MgPb4Zn2Te7 (Imm2)

MgPb4Zn2Te7 was modelled from MgCd4Zn2Te7 (Imm2; itself made from CdTe by substitution) by replacing Cd by Pb.

How was it computed?
Structure relaxed by r2SCAN in the program VASP. Also run on that structure: the hybrid HSE06 (VASP). Relaxed separately: PBEsol (VASP).

Computing times, on virtual CPUs of a shared Intel Xeon server
Method | k-points | One run
r2SCAN (VASP) | 6×6×6 | 6.2 min on 16 CPUs
PBEsol (VASP) | 6×6×6 | 2.9 min on 8 CPUs
HSE06 (VASP) | 3×3×3 | 9.1 min on 16 CPUs
One run is the wall time to compute the 14-atom cell from scratch, at fixed geometry with those k-points, plus any analysis of its bands, orbitals and charges, which differs between methods.

A machine-learned potential finds that this structure, once disturbed, distorts and gains at least 68 meV per atom. Spin-orbit coupling is left out of the properties listed below, though the crystal holds Pb and Te.

Where are the atoms?
The crystal is orthorhombic, Imm2 (No. 44), with a = 4.607 Å, b = 4.615 Å, c = 51.534 Å. Its sites are Mg 2a (0, 0, 0.9923); Zn 2a (0, 0, 0.7148), 2a (0, 0, 0.4339); Pb 2a (0, 0, 0.5643), 2a (0, 0, 0.1460), 2a (0, 0, 0.2835), 2a (0, 0, 0.8651); Te 2b (0, 1/2, 0.1051), 2b (1/2, 0, 0.1874), 2b (0, 1/2, 0.2421), 2b (1/2, 0, 0.3243), 2b (0, 1/2, 0.4064), 2b (1/2, 0, 0.4614), 2b (1/2, 0, 0.0231).

What does the calculation predict?
Property | Method and value
Band gap (eV) | r2SCAN gives 0.55, HSE06 gives 0.80, PBEsol gives 0.27
Formation energy (eV/atom) | r2SCAN gives −0.417, PBEsol gives −0.242
Volume per atom (Å³) | r2SCAN gives 39.14, PBEsol gives 38.06
Harmonic-mean electron mass (m_e) | r2SCAN gives 1.106

In r2SCAN the gap is indirect; the valence edge is mainly Te p; the conduction edge is mainly Pb p.

What is known of its stability?
At 0 K, the machine-learned potential MACE-MPA-0 finds a vibration that is very soft or unstable.